Relaxed structures: SrMgS2

In SrMgS2, every Sr atom was replaced by Ca or Ba. Each began in the structure of SrMgS2, and the atoms and the lattice relaxed within its symmetry.

SrMgS2 (R-3m), relaxed in PBEsol (VASP):
{"group": "R-3m", "cell": {"a": 3.95, "c": 19.311}, "sites": [["Mg", "3b", 0, 0, 0.5], ["S", "6c", 0, 0, 0.2388], ["Sr", "3a", 0, 0, 0]]}

BaMgS2 (R-3m), relaxed in PBEsol (VASP):
{"group": "R-3m", "cell": {"a": 4.079, "c": 20.074}, "sites": [["Ba", "3a", 0, 0, 0], ["Mg", "3b", 0, 0, 0.5], ["S", "6c", 0, 0, 0.234]]}

CaMgS2 (R-3m), held on the lattice of SrMgS2, relaxed in PBEsol (VASP):
{"group": "R-3m", "cell": {"a": 3.95, "c": 19.311}, "sites": [["Ca", "3a", 0, 0, 0], ["Mg", "3b", 0, 0, 0.5], ["S", "6c", 0, 0, 0.2434]]}
